Relaxed structures: HfGeO4

In HfGeO4, every Ge atom was replaced by Si, Zr or Sn. Each began in the structure of HfGeO4, and the atoms and the lattice relaxed within its symmetry.

HfSiO4 (Cmmm), relaxed in LDA (VASP):
{"group": "Cmmm", "cell": {"a": 6.294, "b": 6.456, "c": 2.927}, "sites": [["Hf", "2a", 0, 0, 0], ["O", "4h", 0.221, 0, 0.5], ["O", "4i", 0, 0.321, 0], ["Si", "2c", 0, 0.5, 0.5]]}

HfZrO4 (Cmmm), relaxed in LDA (VASP):
{"group": "Cmmm", "cell": {"a": 6.779, "b": 6.793, "c": 3.203}, "sites": [["Hf", "2a", 0, 0, 0], ["O", "4g", 0.1964, 0.5, 0], ["O", "4j", 0, 0.1931, 0.5], ["Zr", "2c", 0, 0.5, 0.5]]}

HfSnO4 (Cmmm), relaxed in LDA (VASP):
{"group": "Cmmm", "cell": {"a": 6.722, "b": 6.773, "c": 3.176}, "sites": [["Hf", "2a", 0, 0, 0], ["O", "4h", 0.1944, 0, 0.5], ["O", "4i", 0, 0.3048, 0], ["Sn", "2c", 0, 0.5, 0.5]]}

HfSnO4 (Cmmm), relaxed in WC (SIESTA):
{"group": "Cmmm", "cell": {"a": 6.796, "b": 6.856, "c": 3.224}, "sites": [["Hf", "2a", 0, 0, 0], ["O", "4h", 0.1919, 0, 0.5], ["O", "4i", 0, 0.3037, 0], ["Sn", "2c", 0, 0.5, 0.5]]}

HfSnO4 (Cmmm), held on the lattice of HfGeO4, relaxed in LDA (VASP):
{"group": "Cmmm", "cell": {"a": 6.454, "b": 6.576, "c": 3.023}, "sites": [["Hf", "2a", 0, 0, 0], ["O", "4h", 0.1983, 0, 0.5], ["O", "4i", 0, 0.3024, 0], ["Sn", "2c", 0, 0.5, 0.5]]}
